Relaxed structures from a DFT study of interstitial Mn in TiO2 (P42/mnm)

They can include metastable forms and reference structures, such as a clean host or a free molecule. Learned potentials proposed many of the starting structures, and made any amorphous part.

A periodic cell (MnO52Ti26, charge +5, atomic moments summing to 1.9 μB), relaxed in r2SCAN:
79
Lattice="9.1927 0 -2.9531 0 4.5963 -8.8593 4.5963 9.1927 0" pbc="T T T"
O 8.309 5.527 -10.364
O 8.299 10.107 -10.394
Ti 11.442 11.562 -10.405
O 10.111 12.964 -10.381
Ti 7.006 6.934 -10.292
O 10.177 8.344 -10.273
Ti 4.545 4.53 -8.883
Ti 9.119 4.66 -8.886
O 10.571 6.06 -8.875
Ti 9.132 9.253 -8.897
O 5.988 10.617 -8.921
O 10.582 10.665 -8.894
O 7.782 12.391 -8.931
O 12.41 12.425 -8.896
O 1.417 6.035 -8.831
O 6.02 6.018 -8.839
O 3.234 7.788 -8.837
O 7.815 7.814 -8.81
Ti 4.632 9.127 -8.809
Ti 11.504 11.519 -7.478
O 0.906 3.741 -7.394
O 5.515 3.704 -7.42
O 3.679 5.436 -7.397
O 8.304 5.52 -7.352
Ti 6.812 6.829 -7.386
Ti 11.259 6.964 -7.385
O 10.112 8.412 -7.373
O 3.68 10.113 -7.43
O 12.843 10.14 -7.388
O 8.275 10.159 -7.419
Ti 6.814 11.57 -7.433
Ti 2.427 6.835 -7.346
O 5.537 8.346 -7.347
Ti 4.582 4.405 -5.955
Ti 9.291 4.507 -6.003
Ti 9.229 9.495 -5.986
O 3.192 3.165 -5.939
O 7.848 3.256 -5.92
O 5.841 6.028 -5.904
O 10.577 6.058 -5.879
O 7.885 7.858 -5.869
Ti 4.547 9.371 -5.949
O 5.968 10.662 -5.94
O 10.641 10.663 -5.895
O 3.402 7.682 -5.786
O 0.948 3.745 -4.489
Ti 11.738 6.804 -4.467
O 9.973 8.211 -4.456
O 8.297 0.937 -4.417
Ti 2.284 2.27 -4.439
Ti 7.032 2.422 -4.437
O 5.52 3.675 -4.445
O 10.137 3.73 -4.435
O 3.684 5.434 -4.436
O 8.361 5.545 -4.432
Ti 5.011 6.806 -4.448
Mn 8.503 7.206 -4.445
O 5.561 8.535 -4.439
O 8.321 10.168 -4.432
O 3.398 7.69 -3.069
O 6.067 1.472 -2.968
O 3.199 3.17 -2.958
O 5.841 6.031 -2.978
O 10.608 6.04 -3.007
O 12.415 7.826 -3.008
O 7.888 7.856 -3.018
O 1.374 1.481 -2.945
O 7.864 3.254 -2.949
Ti 4.616 4.373 -2.915
Ti 9.367 4.524 -2.87
Ti 4.588 9.355 -2.932
Ti 9.291 9.467 -2.895
O 3.712 0.942 -1.468
O 5.545 3.679 -1.454
O 3.707 5.415 -1.479
Ti 6.822 6.841 -1.521
O 5.54 8.355 -1.518
Ti 2.274 2.323 -1.422
Ti 4.658 9.196 -0.031

A periodic cell (MnO52Ti26, charge +5, atomic moments summing to 2 μB), relaxed in r2SCAN:
79
Lattice="9.1927 0 -2.9531 0 4.5963 -8.8593 4.5963 9.1927 0" pbc="T T T"
O 10.167 8.41 -10.356
O 8.268 10.106 -10.377
Ti 11.483 11.47 -10.403
O 10.141 12.897 -10.378
O 8.31 5.475 -10.315
Ti 6.908 6.869 -10.259
Ti 9.264 4.447 -8.956
Ti 4.601 4.39 -8.91
O 5.863 6.024 -8.867
O 1.393 6.056 -8.874
Ti 4.558 9.374 -8.908
Ti 9.199 9.423 -8.932
O 5.967 10.676 -8.908
O 10.62 10.656 -8.866
O 7.823 12.333 -8.902
O 12.467 12.382 -8.875
O 10.449 6.161 -8.759
O 3.412 7.676 -8.751
O 8.052 7.748 -8.755
O 5.554 3.677 -7.403
O 0.99 3.754 -7.443
O 3.718 5.434 -7.382
O 8.332 5.427 -7.406
Ti 5.069 6.808 -7.394
Ti 2.07 6.945 -7.374
Mn 8.884 7.035 -7.364
O 10.162 8.33 -7.422
O 5.593 8.54 -7.409
O 3.654 10.122 -7.397
O 8.316 10.133 -7.393
O 12.89 10.073 -7.376
Ti 6.894 11.461 -7.415
Ti 11.614 11.543 -7.369
O 10.432 6.171 -6.068
O 3.435 7.657 -6.043
O 8.042 7.752 -6.041
O 3.242 3.145 -5.926
O 7.889 3.201 -5.911
Ti 4.648 4.359 -5.867
O 5.873 6.021 -5.926
Ti 4.642 9.363 -5.902
Ti 9.283 9.433 -5.862
O 5.977 10.69 -5.906
O 10.652 10.663 -5.909
Ti 9.339 4.47 -5.848
O 8.302 5.467 -4.491
Ti 2.629 6.853 -4.471
Ti 6.912 6.86 -4.517
Ti 11.451 6.984 -4.482
O 5.594 8.363 -4.497
O 10.164 8.391 -4.459
O 12.924 10.096 -4.465
Ti 2.329 2.334 -4.374
O 1.007 3.739 -4.444
O 5.584 3.675 -4.407
O 10.221 3.757 -4.395
O 3.7 5.392 -4.435
O 8.307 10.101 -4.432
Ti 7 2.291 -4.337
O 6.017 6.034 -3.051
Ti 9.137 0.029 -2.99
Ti 9.172 4.644 -3.003
O 10.578 6.062 -3.004
O 3.292 7.766 -2.98
O 7.834 7.781 -3.033
O 12.423 7.796 -3.01
Ti 4.725 9.211 -2.988
Ti 9.195 9.166 -2.966
O 1.434 1.444 -2.937
O 6.052 1.435 -2.89
O 3.292 3.159 -2.934
O 7.863 3.187 -2.901
Ti 4.682 4.538 -2.912
Ti 6.852 6.956 -1.565
O 3.691 0.829 -1.488
O 3.657 5.476 -1.549
O 5.544 8.335 -1.495
Ti 2.461 2.252 -1.417
O 5.592 3.773 -1.436

A periodic cell (MnO52Ti26, charge +7), relaxed in r2SCAN:
79
Lattice="9.1927 0 -2.9531 0 4.5963 -8.8593 4.5963 9.1927 0" pbc="T T T"
Ti 6.83 6.787 -10.361
Ti 11.508 11.502 -10.426
O 10.137 12.895 -10.388
O 8.32 5.489 -10.304
O 10.144 8.408 -10.326
O 8.27 10.111 -10.348
Ti 9.332 4.453 -8.989
Ti 4.622 4.387 -8.907
O 5.882 6.017 -8.859
O 1.385 6.065 -8.877
Ti 4.554 9.363 -8.915
Ti 9.272 9.484 -8.923
O 5.957 10.673 -8.901
O 10.642 10.684 -8.857
O 7.833 12.318 -8.879
O 12.482 12.42 -8.886
O 10.458 6.154 -8.768
O 3.409 7.672 -8.744
O 8.129 7.683 -8.668
O 0.989 3.744 -7.464
O 5.567 3.68 -7.403
O 3.721 5.43 -7.384
O 8.298 5.51 -7.401
Ti 5.068 6.802 -7.395
Ti 2.081 6.959 -7.383
O 10.17 8.308 -7.415
O 5.608 8.537 -7.41
O 3.658 10.127 -7.398
O 8.297 10.074 -7.386
O 12.894 10.085 -7.379
Ti 6.903 11.435 -7.396
Ti 11.666 11.598 -7.398
Mn 8.862 7.041 -7.33
O 10.366 6.198 -6.144
O 3.437 7.661 -6.051
O 8.085 7.687 -6.061
O 3.243 3.126 -5.932
O 7.904 3.24 -5.914
Ti 4.636 4.352 -5.877
O 5.887 6.02 -5.931
Ti 4.626 9.359 -5.909
O 5.966 10.692 -5.9
O 10.675 10.7 -5.923
Ti 9.389 4.476 -5.813
Ti 9.347 9.498 -5.849
O 8.305 5.475 -4.485
Ti 2.646 6.848 -4.49
Ti 11.493 6.998 -4.466
O 5.583 8.345 -4.497
O 10.114 8.352 -4.5
O 12.922 10.113 -4.483
Ti 2.304 2.317 -4.377
Ti 7.038 2.356 -4.381
O 5.585 3.685 -4.408
O 0.996 3.751 -4.441
O 10.232 3.771 -4.379
O 3.7 5.382 -4.436
Ti 6.812 6.782 -4.426
O 8.308 10.102 -4.439
Ti 9.153 0.098 -3.015
Ti 9.151 4.677 -2.97
O 5.986 6.01 -2.996
O 10.583 6.072 -2.995
O 3.283 7.761 -2.985
O 7.802 7.762 -3.027
O 12.403 7.82 -3.033
Ti 9.127 9.099 -2.983
Ti 4.72 9.207 -3.005
O 1.432 1.437 -2.935
O 6.046 1.413 -2.939
O 3.278 3.146 -2.937
O 7.851 3.189 -2.892
Ti 4.651 4.495 -2.904
O 3.696 0.819 -1.49
O 3.627 5.463 -1.549
Ti 6.834 6.976 -1.491
O 5.533 8.345 -1.483
Ti 2.477 2.237 -1.425
O 5.575 3.748 -1.429

A periodic cell (MnO128Ti64, charge +3, atomic moments summing to 3.9 μB), relaxed in r2SCAN:
193
Lattice="-9.1927 -9.1927 0 9.1927 -9.1927 0 0 -9.1927 11.8124" pbc="T T T"
O 1.289 -16.876 0
O -1.379 -15.199 0.001
Ti -0.006 -13.782 0.001
Ti 4.621 -13.762 0.002
O -3.218 -12.38 0
O 1.393 -12.387 0.001
O 5.987 -12.391 -0.001
O -5.885 -10.702 0
O -1.419 -10.58 0
O 3.201 -10.594 -0.001
O 7.758 -10.611 0
Mn -6.895 -9.193 0
Ti 4.605 -9.206 0.004
Ti 8.845 -9.144 0.002
O -3.162 -7.775 0
O 1.394 -7.791 0.001
O 6.015 -7.805 0.001
O -5.977 -5.99 0.001
O -1.392 -5.995 0.001
O 3.203 -5.998 0
Ti 4.602 -4.604 0
O 1.381 -3.203 0
O -8.208 -10.005 1.366
O -5.592 -8.387 1.358
O -0.946 -17.493 1.536
Ti -2.326 -16.041 1.479
Ti 2.313 -15.921 1.536
O -3.694 -14.683 1.47
O 0.915 -14.651 1.488
O -5.511 -12.928 1.488
O -0.901 -12.895 1.471
O 3.694 -12.891 1.482
Ti -6.908 -11.661 1.536
Ti -2.248 -11.52 1.489
Ti 2.298 -11.479 1.471
Ti 6.883 -11.531 1.523
O -3.651 -10.085 1.535
O 0.895 -10.09 1.47
O 5.503 -10.097 1.481
O -0.907 -8.289 1.483
O 3.702 -8.296 1.47
Ti -2.27 -6.86 1.514
Ti 2.305 -6.899 1.472
O -3.682 -5.481 1.476
O 0.904 -5.495 1.482
O -0.914 -3.712 1.477
O 1.414 -16.967 2.934
O -6.011 -10.612 2.934
O 7.836 -10.612 2.935
Ti 0.007 -9.195 2.945
Ti 4.608 -9.185 2.943
O -3.244 -7.774 2.934
Ti 0.089 -18.384 2.966
O -3.208 -16.971 2.959
O -1.397 -15.177 2.951
O 3.23 -15.187 2.974
Ti -4.571 -13.813 3.003
Ti -0.013 -13.763 3.004
Ti 4.62 -13.76 2.952
O -7.824 -12.393 2.975
O -3.197 -12.401 2.95
O 1.387 -12.38 2.953
O 5.996 -12.382 2.971
O -1.387 -10.607 2.959
O 3.197 -10.59 2.952
Ti -4.672 -9.193 2.968
O 1.401 -7.796 2.951
O -1.4 -6.005 2.971
O 3.212 -6.005 2.953
Ti -0.015 -4.632 2.955
O 0.918 -19.28 4.434
O -0.879 -17.49 4.407
O 3.679 -17.492 4.433
Ti -2.263 -16.102 4.417
O -3.687 -14.689 4.444
O 0.899 -14.685 4.426
O 5.501 -14.685 4.432
O -5.494 -12.892 4.425
O -0.908 -12.889 4.442
O 3.695 -12.888 4.424
O 8.288 -12.896 4.431
Ti -2.333 -11.486 4.424
Ti 2.29 -11.49 4.406
Ti 6.938 -11.458 4.45
O -3.719 -10.09 4.405
O 0.903 -10.084 4.436
O 5.509 -10.088 4.426
O -0.912 -8.299 4.425
O 3.693 -8.301 4.435
Ti -2.341 -6.932 4.445
Ti 2.318 -6.898 4.409
O 0.901 -5.499 4.425
Ti 2.285 -16.091 4.481
Ti -6.871 -11.485 4.476
O -1.398 -19.772 5.916
Ti -0.009 -18.375 5.925
O -3.199 -16.999 5.897
O 1.391 -16.981 5.911
O -5.995 -15.188 5.906
O -1.398 -15.201 5.913
O 3.198 -15.188 5.907
Ti -4.589 -13.78 5.931
Ti -0.012 -13.802 5.931
Ti 4.607 -13.776 5.882
O -7.795 -12.391 5.907
O -3.198 -12.377 5.913
O 1.398 -12.391 5.905
O 5.994 -12.378 5.9
O -5.987 -10.598 5.912
O -1.399 -10.578 5.898
O 3.205 -10.597 5.902
Ti -4.588 -9.202 5.927
Ti -0.009 -9.184 5.885
Ti 4.605 -9.204 5.888
O -3.198 -7.808 5.914
O 1.391 -7.788 5.901
O -1.398 -6.009 5.9
Ti -0.008 -4.605 5.882
Ti -6.918 -16.093 7.336
Ti 2.311 -11.488 7.332
O -0.909 -22.082 7.37
Ti -2.334 -20.669 7.396
Ti 2.278 -20.681 7.404
O -3.718 -19.282 7.405
O 0.902 -19.278 7.377
O -5.514 -17.491 7.379
O -0.914 -17.492 7.386
O 3.693 -17.493 7.377
Ti -2.342 -16.121 7.363
Ti 2.305 -16.088 7.406
Ti 6.929 -16.092 7.389
O -8.295 -14.686 7.388
O -3.693 -14.683 7.381
O 0.901 -14.691 7.388
O 5.504 -14.69 7.37
O -5.498 -12.887 7.388
O -0.905 -12.893 7.381
O 3.697 -12.894 7.387
Ti -2.256 -11.453 7.368
O -3.684 -10.086 7.387
O 0.917 -10.087 7.379
O -0.878 -8.296 7.408
Ti -0.025 -22.958 8.809
Ti -4.686 -18.387 8.846
O -5.965 -15.186 8.838
O -1.4 -15.197 8.841
Ti 4.608 -13.816 8.809
O -3.197 -12.381 8.842
O 1.366 -12.392 8.839
Ti 0.076 -9.192 8.844
O -3.199 -21.595 8.862
O 1.385 -21.574 8.86
O -1.389 -19.8 8.854
O 3.196 -19.782 8.862
Ti -0.012 -18.394 8.87
Ti 4.589 -18.384 8.868
O -7.779 -16.966 8.879
O -3.24 -16.966 8.878
O 1.399 -16.988 8.861
O 5.983 -16.972 8.854
O 3.208 -15.198 8.86
O 7.793 -15.178 8.862
Ti -4.581 -13.754 8.858
Ti -0.024 -13.818 8.861
O -1.354 -10.611 8.879
O 3.182 -10.612 8.878
O 0.914 -23.843 10.325
O -0.902 -22.088 10.342
O 3.692 -22.083 10.331
Ti -2.27 -20.73 10.334
Ti 2.291 -20.679 10.341
O -3.651 -19.279 10.277
O 0.894 -19.283 10.342
O 5.503 -19.29 10.33
O -0.908 -17.481 10.331
O 3.701 -17.488 10.343
O 8.247 -17.494 10.278
Ti 2.298 -16.1 10.341
Ti 6.844 -16.059 10.324
Ti -2.287 -16.047 10.289
Ti -6.882 -15.917 10.277
O -3.683 -14.674 10.336
O 0.902 -14.687 10.331
O 5.497 -14.684 10.342
O -0.915 -12.904 10.336
O 3.681 -12.927 10.325
Ti 2.282 -11.657 10.277
Ti -2.328 -11.525 10.298
O -5.582 -17.574 10.447
O 0.995 -9.999 10.455
Ti -4.249 -18.435 11.811
Ti -0.01 -18.372 11.809
Ti -0.025 -13.816 11.81

A periodic cell (MnO128Ti64, charge +1), relaxed in r2SCAN:
193
Lattice="-9.1927 -9.1927 0 9.1927 -9.1927 0 0 -9.1927 11.8124" pbc="T T T"
O -1.375 -15.202 -0.001
Ti -4.617 -13.764 0.001
Ti 0.051 -13.817 0
O -3.211 -12.371 0
O 1.398 -12.376 0
O 5.982 -12.391 -0.001
O -5.828 -10.719 0
O -1.391 -10.59 0
O 3.209 -10.59 -0.001
Ti 0.002 -9.184 0.001
Ti 4.603 -9.192 -0.001
Mn -6.878 -9.112 0.001
Ti 8.922 -9.113 0.002
O -3.179 -7.78 0
O 1.395 -7.784 -0.001
O 5.994 -7.784 0
O -5.968 -6.022 0
O -1.387 -5.99 -0.001
O 3.206 -5.995 -0.001
Ti -4.604 -4.605 0
Ti -0.002 -4.591 -0.001
O 1.366 -3.149 -0.001
O -1.409 -1.419 0
O -8.156 -9.931 1.363
O -5.596 -8.423 1.38
O -0.975 -17.503 1.54
Ti 2.296 -16.098 1.466
Ti -2.328 -16.036 1.478
O -3.694 -14.671 1.47
O 0.926 -14.637 1.502
O -5.515 -12.913 1.49
O -0.896 -12.896 1.469
O 3.688 -12.894 1.477
Ti -6.899 -11.517 1.496
Ti -2.248 -11.53 1.485
Ti 2.305 -11.48 1.476
Ti 6.869 -11.522 1.495
O -3.621 -10.082 1.54
O 0.907 -10.081 1.473
O 5.508 -10.085 1.48
O -0.904 -8.29 1.481
O 3.699 -8.292 1.472
Ti -2.279 -6.868 1.489
Ti 2.302 -6.891 1.476
O -3.683 -5.48 1.476
O 0.914 -5.48 1.475
O -0.913 -3.711 1.476
Ti 4.58 -13.797 2.948
O -7.813 -12.365 2.949
O 7.843 -10.616 2.932
Ti 0.006 -9.192 2.948
Ti 4.603 -9.179 2.946
O -3.236 -7.767 2.935
Ti 0.026 -18.381 2.986
O -3.217 -16.958 2.963
O 1.391 -16.975 2.961
O -1.397 -15.175 2.954
O 3.219 -15.201 2.955
Ti -4.594 -13.788 2.971
Ti 0.008 -13.777 2.959
O -3.192 -12.394 2.956
O 1.391 -12.367 2.958
O 5.989 -12.379 2.962
O -5.987 -10.596 2.953
O -1.372 -10.607 2.963
O 3.206 -10.586 2.952
Ti -4.617 -9.181 2.983
O 1.399 -7.787 2.952
O -1.389 -6 2.96
O 3.211 -6.001 2.955
Ti 0.001 -4.6 2.952
O 0.91 -19.279 4.437
O -0.888 -17.482 4.414
O 3.694 -17.483 4.437
Ti -2.293 -16.078 4.425
Ti 2.299 -16.064 4.431
O -3.689 -14.68 4.439
O 0.905 -14.679 4.431
O 5.501 -14.682 4.43
O -5.496 -12.886 4.429
O -0.9 -12.885 4.443
O 3.694 -12.887 4.426
O 8.295 -12.888 4.428
Ti -6.882 -11.487 4.446
Ti -2.295 -11.489 4.431
Ti 2.301 -11.485 4.42
Ti 6.915 -11.477 4.431
O -3.703 -10.088 4.417
O 0.91 -10.077 4.436
O 5.513 -10.08 4.422
O -0.91 -8.294 4.423
O 3.693 -8.296 4.433
Ti -2.312 -6.899 4.437
Ti 2.301 -6.891 4.429
O 0.908 -5.487 4.424
O 1.402 -21.577 5.905
O -1.396 -19.771 5.905
Ti 0.005 -18.37 5.925
Ti 4.603 -18.386 5.921
O -3.193 -16.989 5.902
O 1.394 -16.976 5.907
O -5.99 -15.181 5.905
O -1.395 -15.189 5.914
O 3.203 -15.182 5.907
Ti -9.192 -13.783 5.901
Ti -4.588 -13.78 5.919
Ti -0.002 -13.785 5.911
Ti 4.605 -13.781 5.893
O -3.194 -12.38 5.914
O 1.401 -12.384 5.906
O 5.998 -12.38 5.897
O -5.985 -10.591 5.906
O -1.395 -10.578 5.906
O 3.208 -10.591 5.906
Ti 0.005 -9.177 5.891
Ti 4.602 -9.194 5.888
O -3.193 -7.797 5.907
O 1.394 -7.783 5.905
O -1.395 -5.997 5.898
O -0.9 -22.078 7.369
Ti -2.294 -20.683 7.381
Ti 2.3 -20.68 7.391
O -3.702 -19.281 7.394
O 0.91 -19.271 7.377
O -5.499 -17.483 7.373
O -0.91 -17.488 7.39
O 3.694 -17.489 7.378
Ti -6.895 -16.064 7.38
Ti -2.311 -16.092 7.373
Ti 2.3 -16.084 7.382
Ti 6.908 -16.081 7.384
O -8.287 -14.679 7.38
O -3.691 -14.682 7.381
O 0.907 -14.68 7.387
O 5.504 -14.682 7.372
O -5.498 -12.887 7.385
O -0.898 -12.888 7.384
O 3.696 -12.888 7.383
Ti -2.277 -11.476 7.381
Ti 2.308 -11.49 7.365
O -3.68 -10.08 7.389
O 0.909 -10.087 7.376
O -0.887 -8.291 7.399
O -1.372 -19.8 8.848
Ti -4.619 -18.376 8.825
O 5.975 -16.959 8.848
Ti 4.601 -13.792 8.838
O -3.204 -12.379 8.85
Ti 0.031 -9.193 8.836
Ti 0.005 -22.974 8.854
O -3.192 -21.588 8.856
O 1.391 -21.561 8.854
O 3.205 -19.779 8.86
Ti 0.005 -18.385 8.868
Ti 4.597 -18.378 8.864
O -7.802 -16.975 8.851
O -3.236 -16.96 8.876
O 1.399 -16.981 8.86
O -5.974 -15.201 8.857
O -1.39 -15.194 8.852
O 3.211 -15.194 8.856
O 7.796 -15.177 8.857
Ti -4.611 -13.797 8.864
Ti 0 -13.794 8.86
O 1.38 -12.367 8.862
O -1.349 -10.616 8.88
O 3.206 -10.597 8.857
O 0.926 -23.829 10.311
O -0.896 -22.09 10.343
O 3.687 -22.088 10.334
Ti -2.249 -20.723 10.328
Ti 2.301 -20.678 10.337
O -3.622 -19.276 10.271
O 0.906 -19.276 10.34
O 5.508 -19.278 10.331
O -0.905 -17.483 10.331
O 3.698 -17.485 10.339
O 8.218 -17.505 10.272
Ti -6.895 -16.096 10.345
Ti -2.282 -16.063 10.321
Ti 2.302 -16.084 10.336
Ti 6.852 -16.047 10.328
O -3.683 -14.674 10.335
O 0.914 -14.673 10.336
O 5.498 -14.671 10.342
O -0.913 -12.904 10.335
O 3.678 -12.914 10.321
Ti -2.323 -11.521 10.317
Ti 2.299 -11.524 10.314
O -5.596 -17.615 10.433
O 1.039 -9.93 10.448
O 1.157 -25.983 11.811
Ti -4.327 -18.49 11.811

A periodic cell (MnO128Ti64, charge +5, atomic moments summing to 2 μB), relaxed in r2SCAN:
193
Lattice="-9.1927 -9.1927 0 9.1927 -9.1927 0 0 -9.1927 11.8124" pbc="T T T"
O 1.297 -16.825 0
O -1.374 -15.127 0.001
Ti -4.625 -13.758 0.002
Ti 4.582 -13.8 0.005
Ti 0.028 -13.709 0.002
O -3.212 -12.369 0.002
O 1.409 -12.36 0.002
O 5.951 -12.4 0.002
O -5.956 -10.703 0
O -1.41 -10.577 0.001
O 3.249 -10.609 0.002
Mn -7.095 -9.239 0.001
Ti -4.363 -9.245 0.004
Ti -0.003 -9.186 0.002
Ti 4.459 -9.186 0.005
Ti 7.415 -9.08 0.005
O -3.227 -7.786 0.003
O 1.419 -7.81 0.003
O 6.03 -7.74 0.002
O -5.959 -6.004 0.002
O -1.389 -6.043 0.004
O 3.22 -6.01 0.001
Ti -0.023 -4.687 0.002
O 1.36 -3.245 0.003
O -1.295 -1.631 0.001
O -5.747 -8.468 1.308
O -8.043 -9.998 1.396
O 5.721 -9.972 1.374
O -1.035 -17.495 1.492
Ti 2.261 -15.954 1.509
Ti -2.286 -15.863 1.545
O -3.694 -14.643 1.477
O 0.923 -14.619 1.486
O -5.509 -12.917 1.492
O -0.896 -12.865 1.485
O 3.682 -12.913 1.486
Ti -6.944 -11.659 1.53
Ti 6.906 -11.662 1.521
Ti -2.262 -11.498 1.487
Ti 2.314 -11.475 1.502
O -3.686 -10.078 1.518
O 0.92 -10.09 1.478
O -0.904 -8.303 1.483
O 3.722 -8.312 1.497
Ti -2.301 -6.903 1.511
Ti 2.308 -6.9 1.483
O -3.665 -5.484 1.48
O 0.92 -5.524 1.487
O -0.925 -3.801 1.49
Ti 0.049 -18.376 2.894
O 1.362 -16.948 2.937
O 7.877 -10.655 2.914
O 3.272 -10.601 2.934
Ti 4.735 -9.169 2.944
O -3.262 -7.791 2.932
O -3.204 -16.915 2.958
O 3.245 -15.227 2.957
O -1.362 -15.145 2.989
Ti -4.597 -13.778 3.025
Ti 4.601 -13.799 2.951
Ti 0.029 -13.712 3.001
O -7.842 -12.406 2.976
O -3.199 -12.385 2.96
O 1.407 -12.354 2.961
O 5.975 -12.379 2.981
O -5.977 -10.66 2.966
O -1.387 -10.594 2.963
Ti -4.695 -9.259 2.991
Ti 0.016 -9.197 2.958
O 1.412 -7.8 2.959
O -1.392 -6.042 2.969
O 3.22 -6.007 2.957
Ti -0.003 -4.687 2.985
O 0.917 -19.274 4.392
O -0.883 -17.502 4.377
O 3.673 -17.509 4.434
O -3.675 -14.677 4.442
O 0.925 -14.667 4.423
O 5.514 -14.693 4.431
O -5.508 -12.901 4.444
O -0.896 -12.879 4.447
O 3.694 -12.902 4.428
O 8.293 -12.919 4.431
Ti -2.319 -11.488 4.426
Ti 2.349 -11.456 4.418
Ti 6.974 -11.462 4.442
O -3.714 -10.086 4.41
O 0.927 -10.079 4.445
O 5.55 -10.075 4.426
O -0.908 -8.311 4.444
O 3.728 -8.313 4.41
Ti -2.332 -6.953 4.422
Ti 2.35 -6.915 4.422
O 0.92 -5.511 4.441
Ti -2.26 -16.099 4.468
Ti 2.295 -16.081 4.466
Ti -6.924 -11.495 4.477
O 1.401 -21.574 5.924
O -1.38 -19.778 5.909
Ti 0.015 -18.372 5.902
Ti 4.599 -18.386 5.934
O -3.196 -17 5.901
O 1.403 -16.989 5.904
O -5.977 -15.206 5.913
O -1.383 -15.208 5.92
O 3.217 -15.207 5.904
Ti -4.572 -13.787 5.941
Ti -0.004 -13.815 5.917
Ti 4.633 -13.779 5.877
O -3.19 -12.373 5.92
O 1.401 -12.383 5.89
O 6.003 -12.374 5.897
O -5.974 -10.593 5.904
O -1.379 -10.588 5.91
O 3.218 -10.595 5.912
Ti 0.017 -9.188 5.918
Ti 4.593 -9.195 5.894
O -3.196 -7.807 5.917
O 1.401 -7.796 5.911
O -1.383 -6.016 5.894
Ti 0.004 -4.604 5.9
Ti 2.261 -11.504 7.337
O -0.898 -22.07 7.368
Ti -2.328 -20.668 7.393
Ti 2.344 -20.635 7.401
O -3.713 -19.276 7.41
O 0.928 -19.271 7.37
O -5.523 -17.508 7.383
O -0.906 -17.502 7.372
O 3.728 -17.504 7.408
Ti -6.92 -16.087 7.36
Ti -2.345 -16.15 7.404
Ti 2.344 -16.115 7.403
Ti 6.938 -16.098 7.351
O -8.27 -14.665 7.392
O -3.679 -14.694 7.385
O 0.919 -14.706 7.375
O 5.519 -14.678 7.374
O -5.499 -12.9 7.389
O -0.9 -12.922 7.387
O 3.685 -12.904 7.372
Ti -2.224 -11.472 7.371
O -3.642 -10.075 7.392
O 0.916 -10.082 7.425
O -0.884 -8.31 7.439
Ti 0.02 -22.896 8.814
Ti -4.717 -18.45 8.838
O -1.393 -15.237 8.847
O 7.831 -15.144 8.827
Ti -0.008 -13.88 8.832
Ti 4.585 -13.789 8.79
O -3.22 -12.379 8.837
O 1.349 -12.409 8.841
O 3.214 -10.662 8.85
O -3.2 -21.579 8.855
O 1.407 -21.545 8.854
O -1.391 -19.786 8.853
O 3.27 -19.791 8.882
Ti -0.003 -18.394 8.865
Ti 4.735 -18.362 8.878
O -3.261 -16.983 8.887
O 1.411 -16.995 8.857
O -7.833 -16.944 8.879
O 5.989 -16.916 8.857
O -5.951 -15.226 8.858
O 3.219 -15.201 8.86
Ti -4.603 -13.797 8.864
O -1.315 -10.655 8.902
Ti 0.037 -9.195 8.927
O 0.921 -23.808 10.329
O -0.896 -22.057 10.331
O 3.68 -22.105 10.331
Ti -2.282 -20.705 10.334
Ti 2.311 -20.671 10.316
O -3.688 -19.27 10.296
O 0.917 -19.283 10.338
O -0.905 -17.496 10.335
O 3.722 -17.506 10.32
O 8.155 -17.497 10.325
Ti -2.311 -16.084 10.31
Ti 2.299 -16.099 10.34
Ti -6.939 -15.948 10.308
Ti 6.907 -15.864 10.274
O -3.667 -14.676 10.335
O 0.918 -14.719 10.331
O 5.497 -14.644 10.339
O -0.926 -12.993 10.326
O 3.682 -12.919 10.326
Ti -2.294 -11.662 10.297
Ti 2.245 -11.662 10.288
O 5.718 -19.166 10.44
O 1.149 -9.999 10.417
O -5.743 -17.663 10.498
